Sr3PbH2 (Cmcm)

This crystal was derived from Ca3PbH2 (Cmcm) by replacing Ca by Sr.

How was it computed?
Our DFT code relaxed the cell in r2SCAN, with our DFT code's soft PAW datasets, plane waves to 500 eV, Gaussian smearing of 0.1 eV. A copy was also relaxed with the hybrid HSE06 (our DFT code), PBEsol (our DFT code) and the machine-learned potential SevenNet-l3i5.

Computing times, on virtual CPUs of a shared AMD EPYC server
Method | k-points | One run
r2SCAN (our DFT code) | 5×5×6 | 98 s on 1 CPU
r2SCAN (VASP) | 5×5×6 | not given
PBEsol (our DFT code) | 5×5×6 | 58 s on 1 CPU
MN15-L (VASP) | 5×5×6 | not given
HISS (our DFT code) | 5×5×6 | 1.8 min on 8 CPUs
HSE06 (our DFT code) | 5×5×6 | 88 s on 8 CPUs
SevenNet-l3i5 | n/a | under 1 s on 1 CPU
One run is the wall time to compute the 12-atom cell from scratch, at fixed geometry with those k-points, plus any analysis of its bands, orbitals and charges, which differs between methods.

Spin-orbit coupling is left out of the properties listed below, though the crystal holds Pb.

What does the calculation predict?
Property | r2SCAN | HSE06 | PBEsol | SevenNet-l3i5
Band gap (eV) | 0.40 | 0.50 | 0.05 | n/a
Formation energy (eV/atom) | −0.698 | −0.627 | −0.591 | −0.569
Volume per atom (Å³) | 27.49 | 27.58 | 26.55 | 26.59
Bulk modulus (GPa) | 28 | 28 | 29 | 33
Harmonic-mean electron mass (m_e) | 0.235 | 0.224 | n/a | n/a
Harmonic-mean hole mass (m_e) | 0.49 | 0.43 | n/a | n/a
Shear modulus (GPa) | 19 | 19 | 19 | 15

In r2SCAN the gap is direct; the valence edge is mainly Pb p. r2SCAN+SOC in our DFT code has no result, as its electronic state failed the program's own checks.

What is known of its stability?
At 0 K, PBEsol finds no imaginary vibration at the zone centre.

Where are the atoms?
data_Sr3PbH2
_symmetry_space_group_name_H-M 'Cmcm'
_symmetry_Int_Tables_number 63
_cell_length_a 9.57
_cell_length_b 12.379
_cell_length_c 5.569
_cell_angle_alpha 90
_cell_angle_beta 90
_cell_angle_gamma 90
loop_
_atom_site_label
_atom_site_fract_x
_atom_site_fract_y
_atom_site_fract_z
H1 0.1526 0 0
Sr1 0 0.1091 0.75
Sr2 0.298 0.1136 0.25
Pb1 0 0.3031 0.25